Relaxed structures: Fe3Co3Si2

Biaxial strain was applied to Fe3Co3Si2 in the (0001) plane. Positive strain is tensile. Indices refer to the conventional cell of the ordered crystal (R3m). On the cubic axes of the simpler crystal in which Fe and Co aren't told apart, (0001) is of the type {111}. The atoms and the rest of the lattice relaxed, so that the only stress is the imposed one.

Fe3Co3Si2 (R3m), spin-polarized, relaxed in PBEsol (GPAW):
{"group": "R3m", "cell": {"a": 3.933, "c": 19.284}, "sites": [["Co", "3a", 0, 0, 0.126], ["Co", "3a", 0, 0, 0.6239], ["Co", "3a", 0, 0, 0.875], ["Fe", "3a", 0, 0, 0.2507], ["Fe", "3a", 0, 0, 0.3749], ["Fe", "3a", 0, 0, 0.7495], ["Si", "3a", 0, 0, 0.0006], ["Si", "3a", 0, 0, 0.4994]]}

Fe3Co3Si2 (R3m), -1.5% biaxial strain in the (0001) plane, spin-polarized, relaxed in PBEsol (GPAW):
{"group": "R3m", "cell": {"a": 3.874, "c": 19.476}, "sites": [["Co", "3a", 0, 0, 0.1253], ["Co", "3a", 0, 0, 0.3759], ["Co", "3a", 0, 0, 0.8736], ["Fe", "3a", 0, 0, 0.2506], ["Fe", "3a", 0, 0, 0.6253], ["Fe", "3a", 0, 0, 0.7493], ["Si", "3a", 0, 0, 0.5007], ["Si", "3a", 0, 0, 0.9994]]}

Fe3Co3Si2 (R3m), -3% biaxial strain in the (0001) plane, spin-polarized, relaxed in PBEsol (GPAW):
{"group": "R3m", "cell": {"a": 3.815, "c": 19.702}, "sites": [["Co", "3a", 0, 0, 0.1257], ["Co", "3a", 0, 0, 0.3757], ["Co", "3a", 0, 0, 0.8732], ["Fe", "3a", 0, 0, 0.2506], ["Fe", "3a", 0, 0, 0.6254], ["Fe", "3a", 0, 0, 0.7493], ["Si", "3a", 0, 0, 0.5007], ["Si", "3a", 0, 0, 0.9995]]}

Fe3Co3Si2 (R3m), -4.5% biaxial strain in the (0001) plane, spin-polarized, relaxed in PBEsol (GPAW):
{"group": "R3m", "cell": {"a": 3.756, "c": 19.975}, "sites": [["Co", "3a", 0, 0, 0.1261], ["Co", "3a", 0, 0, 0.3754], ["Co", "3a", 0, 0, 0.8727], ["Fe", "3a", 0, 0, 0.2507], ["Fe", "3a", 0, 0, 0.6254], ["Fe", "3a", 0, 0, 0.7492], ["Si", "3a", 0, 0, 0.5008], ["Si", "3a", 0, 0, 0.9996]]}

Fe3Co3Si2 (R3m), -4.5% biaxial strain in the (0001) plane, other dimensions held, spin-polarized, relaxed in PBEsol (GPAW):
{"group": "R3m", "cell": {"a": 3.756, "c": 19.284}, "sites": [["Co", "3a", 0, 0, 0.1257], ["Co", "3a", 0, 0, 0.3757], ["Co", "3a", 0, 0, 0.8733], ["Fe", "3a", 0, 0, 0.2508], ["Fe", "3a", 0, 0, 0.6252], ["Fe", "3a", 0, 0, 0.7491], ["Si", "3a", 0, 0, 0.5006], ["Si", "3a", 0, 0, 0.9996]]}
